Relaxed structures: In4Ga3P6As

In In4Ga3P6As, one Ga atom in 9 (site 1 of 3) was replaced by B or Ge. All runs used one cell of 42 atoms, in which the atoms and the lattice relaxed.

In4Ga3P6As (R3m), relaxed in r2SCAN:
{"group": "R3m", "cell": {"a": 4.056, "c": 69.966}, "sites": [["As", "3a", 0, 0, 0.7496], ["Ga", "3a", 0, 0, 0.1446], ["Ga", "3a", 0, 0, 0.7148], ["Ga", "3a", 0, 0, 0.8553], ["In", "3a", 0, 0, 0.0013], ["In", "3a", 0, 0, 0.285], ["In", "3a", 0, 0, 0.4311], ["In", "3a", 0, 0, 0.5688], ["P", "3a", 0, 0, 0.0379], ["P", "3a", 0, 0, 0.1784], ["P", "3a", 0, 0, 0.3214], ["P", "3a", 0, 0, 0.4676], ["P", "3a", 0, 0, 0.6051], ["P", "3a", 0, 0, 0.889]]}

In4Ga3P6As (R3m), relaxed in r2SCAN+rVV10:
{"group": "R3m", "cell": {"a": 4.041, "c": 69.753}, "sites": [["As", "3a", 0, 0, 0.7496], ["Ga", "3a", 0, 0, 0.1446], ["Ga", "3a", 0, 0, 0.7148], ["Ga", "3a", 0, 0, 0.8553], ["In", "3a", 0, 0, 0.0014], ["In", "3a", 0, 0, 0.2851], ["In", "3a", 0, 0, 0.4312], ["In", "3a", 0, 0, 0.5688], ["P", "3a", 0, 0, 0.038], ["P", "3a", 0, 0, 0.1784], ["P", "3a", 0, 0, 0.3214], ["P", "3a", 0, 0, 0.4677], ["P", "3a", 0, 0, 0.6051], ["P", "3a", 0, 0, 0.889]]}

B substituting for Ga (site 1 of 3) in In4Ga3P6As (R3m), 1 in 9, relaxed in r2SCAN:
42
Lattice="0.0004 -6.9721 0 -6.0387 3.4864 -0.0001 2.0126 -1.162 -23.1939" pbc="T T T"
P -2.012 -3.446 -22.419
P -4.06 -0.02 -22.42
P 0.035 -0.02 -22.42
In -2.012 -3.472 -19.881
In -4.037 -0.007 -19.882
In 0.011 -0.007 -19.882
P -2.013 1.162 -18.959
P -4.025 -2.325 -18.922
P 0.001 -2.324 -18.922
In -4.026 -2.325 -16.388
In 0.001 -2.323 -16.388
In -2.015 1.163 -16.416
P -0.005 -4.651 -15.459
P -2.013 -1.156 -15.459
P -4.021 2.322 -15.45
Ga -0.002 -4.649 -13.109
Ga -2.013 -1.159 -13.109
Ga -4.024 2.323 -13.097
P -2.007 -3.481 -12.376
P -4.027 -0.007 -12.376
P -0.004 0.002 -12.376
Ga -2.009 -3.483 -10.013
Ga -4.026 -0.004 -10.013
Ga -0.004 0.002 -10.013
P -4.026 -2.342 -9.281
P 0.016 -2.315 -9.281
P -2.029 1.172 -9.283
In -4.026 -2.399 -6.732
In 0.065 -2.286 -6.732
In -2.078 1.2 -6.733
As 0 -4.648 -5.791
As -2.013 -1.162 -5.791
As -4.026 2.324 -5.473
Ga 0 -4.648 -3.383
Ga -2.013 -1.162 -3.383
B -4.026 2.324 -3.339
P -2.249 -3.622 -2.734
P 0.236 -0.136 -2.733
P -4.026 0.273 -2.734
In -2.059 -3.513 -0.177
In -4.026 0.054 -0.177
In -5.992 3.46 -0.176

B substituting for Ga (site 1 of 3) in In4Ga3P6As (R3m), 1 in 9, relaxed in PBEsol (doubtful: it relaxed to a cell whose proportions differ from the given one's by over 8%):
42
Lattice="0.0019 -6.9427 0.0002 -6.0154 3.473 -0.0004 2.0039 -1.1569 -23.1011" pbc="T T T"
P -2.005 -3.426 -22.333
P -4.049 -0.021 -22.333
P 0.037 -0.021 -22.333
In -2.005 -3.454 -19.808
In -4.024 -0.006 -19.808
In 0.011 -0.007 -19.808
P -2.007 1.159 -18.892
P -4.01 -2.314 -18.849
P 0.001 -2.313 -18.849
In -2.009 1.16 -16.361
In -4.011 -2.315 -16.327
In 0.001 -2.312 -16.327
P -0.005 -4.631 -15.403
P -2.006 -1.149 -15.403
P -4.006 2.313 -15.392
Ga -0.003 -4.629 -13.058
Ga -2.006 -1.152 -13.058
Ga -4.009 2.314 -13.043
P -1.999 -3.465 -12.329
P -4.012 -0.006 -12.33
P -0.005 0.003 -12.329
Ga -2 -3.466 -9.971
Ga -4.012 -0.005 -9.971
Ga -0.006 0.003 -9.971
P -4.01 -2.332 -9.244
P 0.017 -2.304 -9.244
P -2.023 1.168 -9.246
In -4.007 -2.391 -6.708
In 0.069 -2.277 -6.708
In -2.069 1.195 -6.71
As 0.004 -4.63 -5.755
As -2.001 -1.158 -5.755
As -4.007 2.313 -5.435
Ga 0 -4.628 -3.34
Ga -2.006 -1.156 -3.341
B -4.011 2.316 -3.308
P -2.253 -3.613 -2.726
P -4.011 0.288 -2.726
P -5.77 3.331 -2.726
In -2.054 -3.499 -0.181
In -4.01 0.059 -0.182
In -5.966 3.444 -0.181

B substituting for Ga (site 1 of 3) in In4Ga3P6As (R3m), 1 in 9, relaxed in r2SCAN+rVV10:
42
Lattice="0.0005 -6.9459 0.0001 -6.016 3.4733 -0.0001 2.005 -1.1576 -23.128" pbc="T T T"
P -2.005 -3.432 -22.356
P -4.046 -0.02 -22.356
P 0.035 -0.02 -22.356
In -2.005 -3.458 -19.827
In -4.023 -0.007 -19.827
In 0.012 -0.007 -19.827
P -4.01 -2.316 -18.866
P 0.001 -2.315 -18.866
P -2.006 1.158 -18.905
In -2.008 1.159 -16.372
In -4.011 -2.317 -16.341
In 0.002 -2.314 -16.341
P -0.005 -4.633 -15.413
P -2.005 -1.151 -15.413
P -4.006 2.313 -15.403
Ga -0.003 -4.632 -13.07
Ga -2.006 -1.154 -13.07
Ga -4.008 2.314 -13.056
P -2 -3.468 -12.34
P -4.012 -0.007 -12.34
P -0.004 0.002 -12.34
Ga -2.001 -3.469 -9.983
Ga -4.011 -0.005 -9.983
Ga -0.004 0.003 -9.983
P -4.011 -2.334 -9.255
P 0.016 -2.306 -9.255
P -2.022 1.167 -9.257
In -4.011 -2.391 -6.715
In 0.066 -2.277 -6.715
In -2.071 1.196 -6.717
As 0 -4.631 -5.772
As -2.005 -1.157 -5.772
As -4.01 2.315 -5.456
Ga 0 -4.631 -3.37
Ga -2.005 -1.157 -3.37
B -4.011 2.316 -3.328
P -2.239 -3.608 -2.728
P 0.235 -0.135 -2.728
P -4.011 0.271 -2.728
In -2.051 -3.499 -0.18
In -4.011 0.053 -0.18
In -5.97 3.447 -0.18

Ge substituting for Ga (site 1 of 3) in In4Ga3P6As (R3m), 1 in 9, relaxed in r2SCAN:
42
Lattice="-0.0005 -7.0617 0.0001 -6.1149 3.5304 -0.0003 2.0375 -1.1763 -23.2442" pbc="T T T"
P -2.039 -3.531 -22.415
P -4.077 0 -22.415
P -0.001 0.001 -22.415
In -2.039 -3.532 -19.856
In -4.076 0 -19.856
In -0.001 0.001 -19.856
P -4.077 -2.354 -18.953
P 0 -2.354 -18.952
P -2.039 1.177 -18.95
In -4.077 -2.354 -16.396
In 0 -2.353 -16.396
In -2.039 1.177 -16.394
P -0.001 -4.707 -15.498
P -2.039 -1.177 -15.498
P -4.078 2.354 -15.497
Ga -0.001 -4.707 -13.132
Ga -2.039 -1.177 -13.132
Ga -4.077 2.354 -13.13
P -2.038 -3.53 -12.45
P -4.077 -0.001 -12.45
P -0.002 0.001 -12.449
Ga -2.039 -3.53 -10.085
Ga -4.078 -0.001 -10.085
Ga -0.002 0.001 -10.085
P -4.078 -2.359 -9.383
P 0.003 -2.351 -9.383
P -2.044 1.18 -9.382
In -0.009 -2.359 -6.845
In -4.077 -2.344 -6.845
In -2.031 1.173 -6.844
As -0.001 -4.708 -5.808
As -2.039 -1.177 -5.808
As -4.078 2.354 -5.783
Ga 0 -4.708 -3.384
Ga -2.037 -1.177 -3.385
Ge -4.077 2.354 -3.33
P -2.001 -3.509 -2.649
P -4.077 -0.044 -2.649
P -0.037 0.022 -2.649
In -2.038 -3.531 -0.075
In -4.076 -0.001 -0.076
In 0 0 -0.075

Ge substituting for Ga (site 1 of 3) in In4Ga3P6As (R3m), 1 in 9, relaxed in PBEsol (doubtful: it relaxed to a cell whose proportions differ from the given one's by over 8%):
42
Lattice="-0.0008 -7.0341 0.0002 -6.0905 3.5163 -0.0004 2.0291 -1.1715 -23.1548" pbc="T T T"
P -2.031 -3.517 -22.326
P -4.061 0 -22.326
P -0.001 0 -22.326
In -2.031 -3.518 -19.779
In -4.06 0 -19.779
In -0.001 0 -19.78
P -4.061 -2.345 -18.88
P -0.001 -2.344 -18.88
P -2.031 1.172 -18.877
In -4.061 -2.345 -16.337
In -0.001 -2.344 -16.337
In -2.031 1.173 -16.335
P -0.001 -4.689 -15.441
P -2.031 -1.173 -15.441
P -4.062 2.345 -15.44
Ga -0.001 -4.689 -13.082
Ga -2.031 -1.172 -13.082
Ga -4.061 2.345 -13.079
P -2.03 -3.516 -12.405
P -4.061 -0.002 -12.406
P -0.002 0.001 -12.405
Ga -2.031 -3.516 -10.043
Ga -4.062 -0.001 -10.044
Ga -0.002 0.001 -10.043
P -4.062 -2.35 -9.352
P 0.003 -2.341 -9.352
P -2.036 1.176 -9.351
In -4.061 -2.336 -6.825
In -0.009 -2.349 -6.825
In -2.024 1.168 -6.824
As -0.001 -4.689 -5.785
As -2.031 -1.172 -5.785
As -4.062 2.345 -5.762
Ga 0.001 -4.69 -3.364
Ga -2.029 -1.173 -3.364
Ge -4.06 2.344 -3.31
P -1.996 -3.496 -2.634
P -4.061 -0.041 -2.634
P -0.034 0.02 -2.633
In -2.031 -3.518 -0.073
In -4.06 0 -0.073
In 0.002 -0.001 -0.072

Ge substituting for Ga (site 1 of 3) in In4Ga3P6As (R3m), 1 in 9, relaxed in r2SCAN+rVV10:
42
Lattice="-0.0004 -7.0364 0.0001 -6.093 3.5178 -0.0003 2.0302 -1.1722 -23.1648" pbc="T T T"
P -2.032 -3.519 -22.339
P -4.062 0 -22.339
P -0.001 0.001 -22.339
In -2.031 -3.519 -19.79
In -4.062 0 -19.79
In -0.001 0.001 -19.79
P -4.063 -2.346 -18.887
P 0 -2.345 -18.887
P -2.031 1.173 -18.885
In -4.063 -2.346 -16.341
In 0 -2.345 -16.341
In -2.032 1.173 -16.339
P -0.001 -4.69 -15.443
P -2.032 -1.173 -15.443
P -4.063 2.346 -15.442
Ga -0.001 -4.691 -13.085
Ga -2.032 -1.173 -13.085
Ga -4.063 2.346 -13.083
P -2.03 -3.517 -12.407
P -4.063 -0.001 -12.407
P -0.002 0.001 -12.407
Ga -2.031 -3.517 -10.049
Ga -4.063 -0.001 -10.049
Ga -0.002 0.001 -10.048
P -4.063 -2.351 -9.352
P 0.004 -2.342 -9.352
P -2.037 1.176 -9.352
In -4.063 -2.337 -6.823
In -0.008 -2.349 -6.823
In -2.025 1.169 -6.822
As -0.001 -4.691 -5.787
As -2.032 -1.173 -5.787
As -4.063 2.346 -5.759
Ga 0.001 -4.692 -3.372
Ga -2.03 -1.173 -3.372
Ge -4.062 2.345 -3.314
P -1.994 -3.496 -2.643
P -4.062 -0.044 -2.643
P -0.037 0.021 -2.642
In -2.031 -3.518 -0.078
In -4.062 -0.001 -0.079
In 0.001 0 -0.078
